Crystal record: Co5In (P-62m)

This crystal was modelled from Cu5In (P-62m) by replacing Cu by Co.

Method
The DFT code relaxed the cell in PBEsol, with the DFT code's soft PAW datasets, plane waves to 420 eV, Gaussian smearing of 0.1 eV. A copy was also relaxed with the hybrid HSE06 and the machine-learned potential SevenNet-0.

Computing times, on virtual CPUs of a shared Intel Xeon server
Method | k-points | One run
PBEsol | 10×10×9 | 2.2 min on 1 CPU
r2SCAN | 10×10×9 | 2.2 min on 1 CPU
HSE06 | 8×8×7 | 1.8 min on 8 CPUs
SevenNet-0 | n/a | under 1 s on 1 CPU
PBEsol+DMFT (w2dynamics) | 16×16×16 | not given
One run is the wall time to compute the 6-atom cell from scratch, at fixed geometry with those k-points, plus any analysis of its bands, orbitals and charges, which differs between methods. DMFT's k-points and times are for primitive cells, which can have fewer atoms, and one run covers its bands and all the iterations of its loop.

HSE06 tends to make a metal's bands too wide and its moments too large, so a GGA is often nearer to measurement. The density of states is a broadened average over interpolated bands, and can be 20% or more from the value at the Fermi level itself. Bulk Co5In was computed with parallel spins. At its relaxed geometry under PBEsol, the lower of two antiparallel starts ends about 75 meV per magnetic atom higher, and no other order was tried.

Structure
The crystal is hexagonal (P-62m). Its primitive cell in extended XYZ format, in Å:
6
Lattice="4.4913 0 0 -2.2456 3.8896 0 0 0 4.0754" pbc="T T T"
Co 0 2.593 0
Co 2.246 1.297 0
Co 1.688 0 2.038
Co 1.402 2.428 2.038
Co -0.844 1.462 2.038
In 0 0 0

Properties
Property | Method and value
Formation energy (eV/atom) | PBEsol gives 0.150, SevenNet-0 gives 0.103
Spin moment per atom (μB) | PBEsol gives 1.20, HSE06 gives 1.58
Volume per atom (Å³) | PBEsol gives 11.87, SevenNet-0 gives 12.53
Bulk modulus (GPa) | PBEsol gives 185, SevenNet-0 gives 113
Density of states at E_F (states/eV per atom) | PBEsol gives 1.22, HSE06 gives 0.29
Shear modulus (GPa) | PBEsol gives 71, SevenNet-0 gives 41

It has no band gap in PBEsol, and the states at the Fermi level are mainly Co d. It has none in HSE06 either. Dynamical mean-field theory (PBEsol+DMFT in w2dynamics; U = 7.3 eV and J = 0.88 eV on Co d) describes the paramagnet at 600 K. Such results depend on U and J. The paramagnet is a Fermi liquid. It has a mass enhancement of 2.3 and unscreened d moments of up to 0.8 μB.

Stability
At 0 K, PBEsol finds no imaginary vibration at the zone centre, though r2SCAN in a DFT program finds it unstable, with imaginary vibration at the zone centre (down to 174i cm⁻¹). In PBEsol it is unstable against its elements.